Relaxed structures: PdAu4Ag4

Films of PdAu4Ag4 with (001) faces were cut to different thicknesses. Each has the bulk's composition, and bare surfaces. Indices refer to the conventional cell of the ordered crystal (I4/mmm). The in-plane lattice was held at the bulk's, and all atoms relaxed.

PdAu4Ag4 (I4/mmm), relaxed in r2SCAN+D3(BJ):
{"group": "I4/mmm", "cell": {"a": 8.642, "c": 4.023}, "sites": [["Ag", "8i", 0, 0.3327, 0], ["Au", "8h", 0.1655, 0.1655, 0.5], ["Pd", "2a", 0, 0, 0]]}

The (001) surface of PdAu4Ag4 (I4/mmm), 4.0 Å film, relaxed in r2SCAN:
18
Lattice="8.701 0 0 0 8.701 0 0 0 15.005" pbc="T T F"
Ag 4.35 1.453 6.48
Ag 1.453 4.35 6.48
Ag 7.248 4.35 6.48
Ag 4.35 7.248 6.48
Au 1.432 1.432 6.552
Au 7.269 1.432 6.552
Pd 4.35 4.35 6.568
Au 1.432 7.269 6.552
Au 7.269 7.269 6.552
Pd 0 0 8.437
Ag 2.898 0 8.525
Ag 5.803 0 8.525
Ag 0 2.898 8.525
Au 2.919 2.919 8.453
Au 5.782 2.919 8.453
Ag 0 5.803 8.525
Au 2.919 5.782 8.453
Au 5.782 5.782 8.453

The (001) surface of PdAu4Ag4 (I4/mmm), 4.0 Å film, relaxed in PBEsol:
18
Lattice="8.6008 0 0 0 8.6008 0 0 0 15.005" pbc="T T F"
Ag 4.3 1.436 6.493
Ag 1.436 4.3 6.493
Ag 7.165 4.3 6.493
Ag 4.3 7.165 6.493
Au 1.416 1.416 6.555
Au 7.184 1.416 6.555
Pd 4.3 4.3 6.575
Au 1.416 7.184 6.555
Au 7.184 7.184 6.555
Pd 0 0 8.43
Ag 2.864 0 8.512
Ag 5.736 0 8.512
Ag 0 2.864 8.512
Au 2.884 2.884 8.45
Au 5.717 2.884 8.45
Ag 0 5.736 8.512
Au 2.884 5.717 8.45
Au 5.717 5.717 8.45

The (001) surface of PdAu4Ag4 (I4/mmm), 6.0 Å film, relaxed in r2SCAN:
27
Lattice="8.701 0 0 0 8.701 0 0 0 17.01" pbc="T T F"
Ag 4.35 1.481 6.448
Ag 1.481 4.35 6.448
Ag 7.22 4.35 6.448
Ag 4.35 7.22 6.448
Au 1.433 1.433 6.525
Au 7.268 1.433 6.525
Au 1.433 7.268 6.525
Au 7.268 7.268 6.525
Pd 4.35 4.35 6.666
Pd 0 0 8.505
Ag 2.927 0 8.505
Ag 5.774 0 8.505
Ag 0 2.927 8.505
Au 2.884 2.884 8.505
Au 5.817 2.884 8.505
Ag 0 5.774 8.505
Au 2.884 5.817 8.505
Au 5.817 5.817 8.505
Pd 4.35 4.35 10.344
Au 1.433 1.433 10.484
Au 7.268 1.433 10.484
Au 1.433 7.268 10.484
Au 7.268 7.268 10.484
Ag 4.35 1.481 10.562
Ag 1.481 4.35 10.562
Ag 7.22 4.35 10.562
Ag 4.35 7.22 10.562

The (001) surface of PdAu4Ag4 (I4/mmm), 6.0 Å film, relaxed in PBEsol:
27
Lattice="8.6008 0 0 0 8.6008 0 0 0 17.01" pbc="T T F"
Au 1.417 1.417 6.544
Au 7.183 1.417 6.544
Ag 4.3 1.458 6.472
Ag 1.458 4.3 6.472
Ag 7.143 4.3 6.472
Ag 4.3 7.143 6.472
Au 1.417 7.183 6.544
Au 7.183 7.183 6.544
Pd 4.3 4.3 6.66
Pd 0 0 8.505
Ag 2.892 0 8.505
Ag 5.709 0 8.505
Ag 0 2.892 8.505
Au 2.855 2.855 8.505
Au 5.745 2.855 8.505
Ag 0 5.709 8.505
Au 2.855 5.745 8.505
Au 5.745 5.745 8.505
Pd 4.3 4.3 10.35
Au 1.417 1.417 10.466
Au 7.183 1.417 10.466
Ag 4.3 1.458 10.538
Ag 1.458 4.3 10.538
Ag 7.143 4.3 10.538
Ag 4.3 7.143 10.538
Au 1.417 7.183 10.466
Au 7.183 7.183 10.466

The (001) surface of PdAu4Ag4 (I4/mmm), 8.0 Å film, relaxed in r2SCAN:
36
Lattice="8.701 0 0 0 8.701 0 0 0 19.0149" pbc="T T F"
Ag 4.35 1.491 6.434
Ag 1.491 4.35 6.434
Ag 7.21 4.35 6.434
Ag 4.35 7.21 6.434
Au 1.429 1.429 6.507
Au 7.272 1.429 6.507
Au 1.429 7.272 6.507
Au 7.272 7.272 6.507
Pd 4.35 4.35 6.635
Pd 0 0 8.541
Ag 2.91 0 8.472
Ag 5.791 0 8.472
Ag 0 2.91 8.472
Au 2.892 2.892 8.49
Au 5.809 2.892 8.49
Ag 0 5.791 8.472
Au 2.892 5.809 8.49
Au 5.809 5.809 8.49
Ag 4.35 1.44 10.543
Au 1.459 1.459 10.524
Au 7.242 1.459 10.524
Ag 1.44 4.35 10.543
Pd 4.35 4.35 10.474
Ag 7.261 4.35 10.543
Au 1.459 7.242 10.524
Au 7.242 7.242 10.524
Ag 4.35 7.261 10.543
Pd 0 0 12.38
Au 2.921 2.921 12.508
Au 5.78 2.921 12.508
Au 2.921 5.78 12.508
Au 5.78 5.78 12.508
Ag 2.859 0 12.581
Ag 5.842 0 12.581
Ag 0 2.859 12.581
Ag 0 5.842 12.581

The (001) surface of PdAu4Ag4 (I4/mmm), 8.0 Å film, relaxed in PBEsol:
36
Lattice="8.6008 0 0 0 8.6008 0 0 0 19.0149" pbc="T T F"
Au 1.413 1.413 6.538
Au 7.188 1.413 6.538
Ag 4.3 1.467 6.47
Ag 1.467 4.3 6.47
Ag 7.133 4.3 6.47
Ag 4.3 7.133 6.47
Au 1.413 7.188 6.538
Au 7.188 7.188 6.538
Pd 4.3 4.3 6.643
Pd 0 0 8.541
Ag 2.878 0 8.484
Ag 5.723 0 8.484
Ag 0 2.878 8.484
Au 2.861 2.861 8.499
Au 5.74 2.861 8.499
Ag 0 5.723 8.484
Au 2.861 5.74 8.499
Au 5.74 5.74 8.499
Au 1.439 1.439 10.516
Ag 4.3 1.422 10.531
Au 7.162 1.439 10.516
Ag 1.422 4.3 10.531
Pd 4.3 4.3 10.474
Ag 7.179 4.3 10.531
Au 1.439 7.162 10.516
Ag 4.3 7.179 10.531
Au 7.162 7.162 10.516
Pd 0 0 12.372
Ag 2.833 0 12.545
Ag 5.768 0 12.545
Ag 0 2.833 12.545
Au 2.887 2.887 12.477
Au 5.713 2.887 12.477
Au 2.887 5.713 12.477
Au 5.713 5.713 12.477
Ag 0 5.768 12.545

The (001) surface of PdAu4Ag4 (I4/mmm), 8.0 Å film, relaxed in r2SCAN+D3(BJ):
36
Lattice="8.642 0 0 0 8.642 0 0 0 19.0149" pbc="T T F"
Ag 4.321 1.477 6.427
Ag 1.477 4.321 6.427
Ag 7.165 4.321 6.427
Ag 4.321 7.165 6.427
Au 1.422 1.422 6.496
Au 7.22 1.422 6.496
Au 1.422 7.22 6.496
Au 7.22 7.22 6.496
Pd 4.321 4.321 6.622
Pd 0 0 8.535
Ag 2.89 0 8.473
Ag 5.752 0 8.473
Ag 0 2.89 8.473
Au 2.873 2.873 8.491
Au 5.769 2.873 8.491
Ag 0 5.752 8.473
Au 2.873 5.769 8.491
Au 5.769 5.769 8.491
Au 1.448 1.448 10.524
Ag 4.321 1.431 10.542
Au 7.194 1.448 10.524
Ag 1.431 4.321 10.542
Pd 4.321 4.321 10.48
Ag 7.211 4.321 10.542
Au 1.448 7.194 10.524
Ag 4.321 7.211 10.542
Au 7.194 7.194 10.524
Pd 0 0 12.393
Au 2.899 2.899 12.519
Au 5.743 2.899 12.519
Au 2.899 5.743 12.519
Au 5.743 5.743 12.519
Ag 2.844 0 12.588
Ag 5.798 0 12.588
Ag 0 2.844 12.588
Ag 0 5.798 12.588
